Relaxed structures: Ti5V3Al2N6

The amount of Hf in Ti5V3Al2N6 was varied, by putting it in place of one Ti atom (site 3 of 5) in cells of 64 and 16 atoms. In each cell the atoms and the lattice relaxed.

Ti5V3Al2N6 (P3m1), relaxed in LDA (Quantum ESPRESSO):
{"group": "P3m1", "cell": {"a": 2.92, "c": 22.582}, "sites": [["Al", "1a", 0, 0, 0.7437], ["Al", "1c", "2/3", "1/3", 0.2573], ["N", "1a", 0, 0, 0.1091], ["N", "1a", 0, 0, 0.3939], ["N", "1b", "1/3", "2/3", 0.0006], ["N", "1b", "1/3", "2/3", 0.497], ["N", "1c", "2/3", "1/3", 0.6049], ["N", "1c", "2/3", "1/3", 0.8923], ["Ti", "1a", 0, 0, 0.5526], ["Ti", "1a", 0, 0, 0.9456], ["Ti", "1b", "1/3", "2/3", 0.1589], ["Ti", "1b", "1/3", "2/3", 0.8424], ["Ti", "1c", "2/3", "1/3", 0.0558], ["V", "1b", "1/3", "2/3", 0.3527], ["V", "1b", "1/3", "2/3", 0.65], ["V", "1c", "2/3", "1/3", 0.4434]]}

Ti5V3Al2N6 (P3m1), relaxed in SOGGA11 (VASP):
{"group": "P3m1", "cell": {"a": 2.98, "c": 23.117}, "sites": [["Al", "1a", 0, 0, 0.7443], ["Al", "1c", "2/3", "1/3", 0.2565], ["N", "1a", 0, 0, 0.1081], ["N", "1a", 0, 0, 0.3942], ["N", "1b", "1/3", "2/3", 0.0006], ["N", "1b", "1/3", "2/3", 0.4974], ["N", "1c", "2/3", "1/3", 0.6042], ["N", "1c", "2/3", "1/3", 0.8932], ["Ti", "1a", 0, 0, 0.5521], ["Ti", "1a", 0, 0, 0.9462], ["Ti", "1b", "1/3", "2/3", 0.1574], ["Ti", "1b", "1/3", "2/3", 0.8438], ["Ti", "1c", "2/3", "1/3", 0.055], ["V", "1b", "1/3", "2/3", 0.3527], ["V", "1b", "1/3", "2/3", 0.6498], ["V", "1c", "2/3", "1/3", 0.4445]]}

Ti5V3Al2N6 (P3m1), relaxed in r2SCAN+SOC (our DFT code):
{"group": "P3m1", "cell": {"a": 2.958, "c": 22.916}, "sites": [["Al", "1a", 0, 0, 0.7437], ["Al", "1c", "2/3", "1/3", 0.2573], ["N", "1a", 0, 0, 0.1087], ["N", "1a", 0, 0, 0.394], ["N", "1b", "1/3", "2/3", 0.0007], ["N", "1b", "1/3", "2/3", 0.4973], ["N", "1c", "2/3", "1/3", 0.6043], ["N", "1c", "2/3", "1/3", 0.8928], ["Ti", "1a", 0, 0, 0.5525], ["Ti", "1a", 0, 0, 0.9456], ["Ti", "1b", "1/3", "2/3", 0.1591], ["Ti", "1b", "1/3", "2/3", 0.8422], ["Ti", "1c", "2/3", "1/3", 0.0558], ["V", "1b", "1/3", "2/3", 0.3527], ["V", "1b", "1/3", "2/3", 0.6503], ["V", "1c", "2/3", "1/3", 0.443]]}

Hf substituting for Ti (site 3 of 5) in Ti5V3Al2N6 (P3m1), 5% Hf, relaxed in r2SCAN (our DFT code):
{"group": "P3m1", "cell": {"a": 5.93, "c": 22.965}, "sites": [["Al", "1b", "1/3", "2/3", 0.7434], ["Al", "1c", "2/3", "1/3", 0.2576], ["Al", "3d", 0.1666, 0.3333, 0.2576], ["Al", "3d", 0.3427, 0.1713, 0.7414], ["Hf", "1a", 0, 0, 0.8391], ["N", "1a", 0, 0, 0.0017], ["N", "1a", 0, 0, 0.4966], ["N", "1b", "1/3", "2/3", 0.1095], ["N", "1b", "1/3", "2/3", 0.3937], ["N", "1c", "2/3", "1/3", 0.6029], ["N", "1c", "2/3", "1/3", 0.8937], ["N", "3d", 0.0001, 0.5001, 0.4966], ["N", "3d", 0.1662, 0.3325, 0.6032], ["N", "3d", 0.1686, 0.3372, 0.8949], ["N", "3d", 0.3333, 0.1666, 0.1095], ["N", "3d", 0.3334, 0.1667, 0.3937], ["N", "3d", 0.5003, 0.0005, 0.0019], ["Ti", "1a", 0, 0, 0.1596], ["Ti", "1b", "1/3", "2/3", 0.5516], ["Ti", "1b", "1/3", "2/3", 0.9468], ["Ti", "1c", "2/3", "1/3", 0.057], ["Ti", "3d", 0.0001, 0.5001, 0.1596], ["Ti", "3d", 0.1667, 0.3334, 0.0567], ["Ti", "3d", 0.3332, 0.1666, 0.5516], ["Ti", "3d", 0.3351, 0.1676, 0.9471], ["Ti", "3d", 0.5007, 0.0013, 0.8429], ["V", "1a", 0, 0, 0.3528], ["V", "1a", 0, 0, 0.6499], ["V", "1c", "2/3", "1/3", 0.4424], ["V", "3d", 0, 0.5, 0.3528], ["V", "3d", 0.1667, 0.3335, 0.4424], ["V", "3d", 0.5002, 0.0003, 0.6487]]}

Hf substituting for Ti (site 3 of 5) in Ti5V3Al2N6 (P3m1), 5% Hf, relaxed in PBEsol (our DFT code):
{"group": "P3m1", "cell": {"a": 5.897, "c": 22.827}, "sites": [["Al", "1b", "1/3", "2/3", 0.7435], ["Al", "1c", "2/3", "1/3", 0.2575], ["Al", "3d", 0.1667, 0.3333, 0.2575], ["Al", "3d", 0.3423, 0.1711, 0.7413], ["Hf", "1a", 0, 0, 0.8393], ["N", "1a", 0, 0, 0.0016], ["N", "1a", 0, 0, 0.4963], ["N", "1b", "1/3", "2/3", 0.1097], ["N", "1b", "1/3", "2/3", 0.3937], ["N", "1c", "2/3", "1/3", 0.6033], ["N", "1c", "2/3", "1/3", 0.8934], ["N", "3d", 0.0001, 0.5001, 0.4963], ["N", "3d", 0.1663, 0.3326, 0.6035], ["N", "3d", 0.1688, 0.3376, 0.8947], ["N", "3d", 0.3333, 0.1666, 0.1097], ["N", "3d", 0.3334, 0.1667, 0.3937], ["N", "3d", 0.5003, 0.0006, 0.0019], ["Ti", "1a", 0, 0, 0.1592], ["Ti", "1b", "1/3", "2/3", 0.5517], ["Ti", "1b", "1/3", "2/3", 0.947], ["Ti", "1c", "2/3", "1/3", 0.0569], ["Ti", "3d", 0.0001, 0.5001, 0.1592], ["Ti", "3d", 0.1667, 0.3334, 0.0567], ["Ti", "3d", 0.3332, 0.1666, 0.5516], ["Ti", "3d", 0.335, 0.1675, 0.9471], ["Ti", "3d", 0.5005, 0.001, 0.8433], ["V", "1a", 0, 0, 0.353], ["V", "1a", 0, 0, 0.6492], ["V", "1c", "2/3", "1/3", 0.4427], ["V", "3d", 0, 0.5, 0.353], ["V", "3d", 0.1666, 0.3333, 0.4428], ["V", "3d", 0.5001, 0.0003, 0.6482]]}

Hf substituting for Ti (site 3 of 5) in Ti5V3Al2N6 (P3m1), 5% Hf, relaxed in SOGGA11 (VASP):
{"group": "P3m1", "cell": {"a": 5.975, "c": 23.167}, "sites": [["Al", "1b", "1/3", "2/3", 0.7442], ["Al", "1c", "2/3", "1/3", 0.2567], ["Al", "3d", 0.1667, 0.3333, 0.2567], ["Al", "3d", 0.3429, 0.1714, 0.742], ["Hf", "1a", 0, 0, 0.8409], ["N", "1a", 0, 0, 0.0016], ["N", "1a", 0, 0, 0.4968], ["N", "1b", "1/3", "2/3", 0.1089], ["N", "1b", "1/3", "2/3", 0.394], ["N", "1c", "2/3", "1/3", 0.6029], ["N", "1c", "2/3", "1/3", 0.8941], ["N", "3d", 0, 0.5, 0.4967], ["N", "3d", 0.1664, 0.3328, 0.6032], ["N", "3d", 0.1679, 0.3359, 0.8951], ["N", "3d", 0.3333, 0.1666, 0.1089], ["N", "3d", 0.3334, 0.1667, 0.3939], ["N", "3d", 0.5002, 0.0004, 0.0018], ["Ti", "1a", 0, 0, 0.1579], ["Ti", "1b", "1/3", "2/3", 0.5512], ["Ti", "1b", "1/3", "2/3", 0.9472], ["Ti", "1c", "2/3", "1/3", 0.0562], ["Ti", "3d", 0.0001, 0.5001, 0.1579], ["Ti", "3d", 0.1668, 0.3335, 0.0559], ["Ti", "3d", 0.3331, 0.1666, 0.5512], ["Ti", "3d", 0.3352, 0.1676, 0.9478], ["Ti", "3d", 0.5006, 0.0012, 0.8446], ["V", "1a", 0, 0, 0.3527], ["V", "1a", 0, 0, 0.6493], ["V", "1c", "2/3", "1/3", 0.4439], ["V", "3d", 0.0001, 0.5, 0.3527], ["V", "3d", 0.1666, 0.3332, 0.444], ["V", "3d", 0.5001, 0.0002, 0.6484]]}

Hf substituting for Ti (site 3 of 5) in Ti5V3Al2N6 (P3m1), 5% Hf, relaxed in r2SCAN+SOC (our DFT code):
{"group": "P3m1", "cell": {"a": 5.929, "c": 22.967}, "sites": [["Al", "1b", "1/3", "2/3", 0.7434], ["Al", "1c", "2/3", "1/3", 0.2576], ["Al", "3d", 0.1667, 0.3333, 0.2576], ["Al", "3d", 0.3426, 0.1713, 0.7414], ["Hf", "1a", 0, 0, 0.8391], ["N", "1a", 0, 0, 0.0017], ["N", "1a", 0, 0, 0.4966], ["N", "1b", "1/3", "2/3", 0.1095], ["N", "1b", "1/3", "2/3", 0.3937], ["N", "1c", "2/3", "1/3", 0.603], ["N", "1c", "2/3", "1/3", 0.8936], ["N", "3d", 0.0001, 0.5001, 0.4966], ["N", "3d", 0.1663, 0.3325, 0.6032], ["N", "3d", 0.1685, 0.3371, 0.8949], ["N", "3d", 0.3333, 0.1666, 0.1095], ["N", "3d", 0.3334, 0.1667, 0.3937], ["N", "3d", 0.5003, 0.0005, 0.0018], ["Ti", "1a", 0, 0, 0.1596], ["Ti", "1b", "1/3", "2/3", 0.5517], ["Ti", "1b", "1/3", "2/3", 0.9468], ["Ti", "1c", "2/3", "1/3", 0.0569], ["Ti", "3d", 0.0001, 0.5001, 0.1596], ["Ti", "3d", 0.1667, 0.3334, 0.0567], ["Ti", "3d", 0.3333, 0.1666, 0.5516], ["Ti", "3d", 0.3351, 0.1676, 0.9471], ["Ti", "3d", 0.5007, 0.0013, 0.8429], ["V", "1a", 0, 0, 0.3527], ["V", "1a", 0, 0, 0.6498], ["V", "1c", "2/3", "1/3", 0.4424], ["V", "3d", 0, 0.5, 0.3527], ["V", "3d", 0.1667, 0.3334, 0.4425], ["V", "3d", 0.5001, 0.0003, 0.6487]]}

Hf substituting for Ti (site 3 of 5) in Ti5V3Al2N6 (P3m1), 5% Hf, relaxed in HSE06 (our DFT code):
{"group": "P3m1", "cell": {"a": 5.902, "c": 22.81}, "sites": [["Al", "1b", "1/3", "2/3", 0.7429], ["Al", "1c", "2/3", "1/3", 0.258], ["Al", "3d", 0.1666, 0.3331, 0.2581], ["Al", "3d", 0.3432, 0.1716, 0.7407], ["Hf", "1a", 0, 0, 0.8389], ["N", "1a", 0, 0, 0.0018], ["N", "1a", 0, 0, 0.4965], ["N", "1b", "1/3", "2/3", 0.1097], ["N", "1b", "1/3", "2/3", 0.3932], ["N", "1c", "2/3", "1/3", 0.6023], ["N", "1c", "2/3", "1/3", 0.8937], ["N", "3d", 0.0003, 0.5002, 0.4966], ["N", "3d", 0.166, 0.3319, 0.6026], ["N", "3d", 0.1689, 0.3379, 0.8953], ["N", "3d", 0.3333, 0.1666, 0.1097], ["N", "3d", 0.3334, 0.1667, 0.3934], ["N", "3d", 0.5003, 0.0006, 0.0021], ["Ti", "1a", 0, 0, 0.1598], ["Ti", "1b", "1/3", "2/3", 0.5521], ["Ti", "1b", "1/3", "2/3", 0.9469], ["Ti", "1c", "2/3", "1/3", 0.0574], ["Ti", "3d", 0.0002, 0.5001, 0.1598], ["Ti", "3d", 0.1667, 0.3334, 0.0571], ["Ti", "3d", 0.3335, 0.1667, 0.5516], ["Ti", "3d", 0.3354, 0.1677, 0.947], ["Ti", "3d", 0.5007, 0.0014, 0.8432], ["V", "1a", 0, 0, 0.3539], ["V", "1a", 0, 0, 0.6495], ["V", "1c", "2/3", "1/3", 0.4415], ["V", "3d", 0.167, 0.334, 0.4416], ["V", "3d", 0.5001, 0.0001, 0.3538], ["V", "3d", 0.5005, 0.0011, 0.6481]]}

Hf substituting for Ti (site 3 of 5) in Ti5V3Al2N6 (P3m1), 20% Hf, relaxed in r2SCAN (our DFT code):
16
Lattice="2.9838 0 0 -1.4919 2.584 0 0 0 23.1233" pbc="T T T"
N 0 1.723 0.118
Ti 1.492 0.861 1.378
N 0 0 2.587
Ti 0 1.723 3.722
Al 1.492 0.861 5.97
V 0 1.723 8.153
N 0 0 9.084
V 1.492 0.861 10.195
N 0 1.723 11.438
Ti 0 0 12.694
N 1.492 0.861 13.872
V 0 1.723 14.92
Al 0 0 17.044
Hf 0 1.723 19.436
N 1.492 0.861 20.824
Ti 0 0 21.991

Hf substituting for Ti (site 3 of 5) in Ti5V3Al2N6 (P3m1), 20% Hf, relaxed in PBEsol (our DFT code):
16
Lattice="2.9678 0 0 -1.4839 2.5702 0 0 0 22.9816" pbc="T T T"
N 0 1.713 0.119
Ti 1.484 0.857 1.368
N 0 0 2.575
Ti 0 1.713 3.689
Al 1.484 0.857 5.931
V 0 1.713 8.107
N 0 0 9.027
V 1.484 0.857 10.141
N 0 1.713 11.36
Ti 0 0 12.617
N 1.484 0.857 13.793
V 0 1.713 14.817
Al 0 0 16.938
Hf 0 1.713 19.328
N 1.484 0.857 20.691
Ti 0 0 21.859

Hf substituting for Ti (site 3 of 5) in Ti5V3Al2N6 (P3m1), 20% Hf, relaxed in LDA (Quantum ESPRESSO):
16
Lattice="2.9458 0 0 -1.4729 2.5511 0 0 0 22.7966" pbc="T T T"
N 0 1.701 0.122
Ti 1.473 0.85 1.361
N 0 0 2.561
Ti 0 1.701 3.666
Al 1.473 0.85 5.884
V 0 1.701 8.035
N 0 0 8.95
V 1.473 0.85 10.059
N 0 1.701 11.264
Ti 0 0 12.513
N 1.473 0.85 13.685
V 0 1.701 14.698
Al 0 0 16.796
Hf 0 1.701 19.172
N 1.473 0.85 20.523
Ti 0 0 21.685

Hf substituting for Ti (site 3 of 5) in Ti5V3Al2N6 (P3m1), 20% Hf, relaxed in SOGGA11 (VASP):
16
Lattice="3.007 0 0 -1.5035 2.6042 0 0 0 23.3088" pbc="T T T"
N 0 1.736 0.112
Ti 1.504 0.868 1.365
N 0 0 2.59
Ti 0 1.736 3.71
Al 1.504 0.868 5.999
V 0 1.736 8.219
N 0 0 9.163
V 1.504 0.868 10.317
N 0 1.736 11.535
Ti 0 0 12.791
N 1.504 0.868 13.988
V 0 1.736 15.038
Al 0 0 17.201
Hf 0 1.736 19.641
N 1.504 0.868 20.973
Ti 0 0 22.175

Hf substituting for Ti (site 3 of 5) in Ti5V3Al2N6 (P3m1), 20% Hf, relaxed in r2SCAN+SOC (our DFT code):
16
Lattice="2.9835 0 0 -1.4917 2.5838 0 0 0 23.1219" pbc="T T T"
N 0 1.723 0.116
Ti 1.492 0.861 1.376
N 0 0 2.585
Ti 0 1.723 3.721
Al 1.492 0.861 5.969
V 0 1.723 8.152
N 0 0 9.084
V 1.492 0.861 10.196
N 0 1.723 11.438
Ti 0 0 12.695
N 1.492 0.861 13.873
V 0 1.723 14.922
Al 0 0 17.046
Hf 0 1.723 19.435
N 1.492 0.861 20.819
Ti 0 0 21.987

Hf substituting for Ti (site 3 of 5) in Ti5V3Al2N6 (P3m1), 20% Hf, relaxed in HSE06 (our DFT code):
16
Lattice="2.9714 0 0 -1.4857 2.5733 0 0 0 22.987" pbc="T T T"
N 0 1.716 0.126
Ti 1.486 0.858 1.385
N 0 0 2.582
Ti 0 1.716 3.709
Al 1.486 0.858 5.948
V 0 1.716 8.13
N 0 0 9.019
V 1.486 0.858 10.105
N 0 1.716 11.369
Ti 0 0 12.61
N 1.486 0.858 13.767
V 0 1.716 14.811
Al 0 0 16.919
Hf 0 1.716 19.329
N 1.486 0.858 20.722
Ti 0 0 21.872
